Relaxed structures: SiGe

In SiGe, one Si atom in 16 (next to 4 Si) was replaced by B, Ga or Sb. All runs used one cell of 32 atoms, in which the atoms and the lattice relaxed.

B substituting for Si (next to 4 Si) in SiGe (P-6m2), 1 in 16, relaxed in PBE (GPAW):
{"group": "P3m1", "cell": {"a": 7.811, "c": 12.979}, "sites": [["B", "1a", 0, 0, 0.9088], ["Ge", "1a", 0, 0, 0.4047], ["Ge", "1a", 0, 0, 0.5936], ["Ge", "1c", "2/3", "1/3", 0.3369], ["Ge", "1c", "2/3", "1/3", 0.6652], ["Ge", "3d", 0.0024, 0.5012, 0.406], ["Ge", "3d", 0.0035, 0.5017, 0.5973], ["Ge", "3d", 0.1645, 0.329, 0.6705], ["Ge", "3d", 0.1659, 0.3318, 0.3323], ["Si", "1a", 0, 0, 0.0707], ["Si", "1c", "2/3", "1/3", 0.1499], ["Si", "1c", "2/3", "1/3", 0.8523], ["Si", "3d", 0.0001, 0.5, 0.09], ["Si", "3d", 0.0029, 0.5015, 0.9067], ["Si", "3d", 0.1506, 0.3013, 0.8583], ["Si", "3d", 0.1636, 0.3272, 0.1449]]}

Ga substituting for Si (next to 4 Si) in SiGe (P-6m2), 1 in 16, relaxed in PBE (GPAW):
{"group": "P3m1", "cell": {"a": 7.913, "c": 13.101}, "sites": [["Ga", "1a", 0, 0, 0.9088], ["Ge", "1a", 0, 0, 0.4057], ["Ge", "1a", 0, 0, 0.5961], ["Ge", "1c", "2/3", "1/3", 0.3342], ["Ge", "1c", "2/3", "1/3", 0.665], ["Ge", "3d", 0.1673, 0.3346, 0.3367], ["Ge", "3d", 0.1679, 0.3359, 0.6644], ["Ge", "3d", 0.5005, 0.0009, 0.5944], ["Ge", "3d", 0.5006, 0.0013, 0.4052], ["Si", "1a", 0, 0, 0.0948], ["Si", "1c", "2/3", "1/3", 0.1475], ["Si", "1c", "2/3", "1/3", 0.8518], ["Si", "3d", 0.0013, 0.5006, 0.0905], ["Si", "3d", 0.0034, 0.5017, 0.907], ["Si", "3d", 0.1663, 0.3327, 0.1507], ["Si", "3d", 0.1682, 0.3365, 0.8497]]}

Sb substituting for Si (next to 4 Si) in SiGe (P-6m2), 1 in 16, relaxed in PBE (GPAW):
{"group": "P3m1", "cell": {"a": 7.986, "c": 13.056}, "sites": [["Ge", "1a", 0, 0, 0.4053], ["Ge", "1a", 0, 0, 0.5984], ["Ge", "1c", "2/3", "1/3", 0.3346], ["Ge", "1c", "2/3", "1/3", 0.6641], ["Ge", "3d", 0.1669, 0.3338, 0.3385], ["Ge", "3d", 0.1687, 0.3374, 0.66], ["Ge", "3d", 0.5009, 0.0017, 0.4031], ["Ge", "3d", 0.5013, 0.0027, 0.5942], ["Sb", "1a", 0, 0, 0.9063], ["Si", "1a", 0, 0, 0.1054], ["Si", "1c", "2/3", "1/3", 0.147], ["Si", "1c", "2/3", "1/3", 0.8517], ["Si", "3d", 0.0006, 0.5003, 0.0927], ["Si", "3d", 0.1684, 0.3367, 0.1511], ["Si", "3d", 0.1804, 0.3608, 0.846], ["Si", "3d", 0.5007, 0.0015, 0.9101]]}
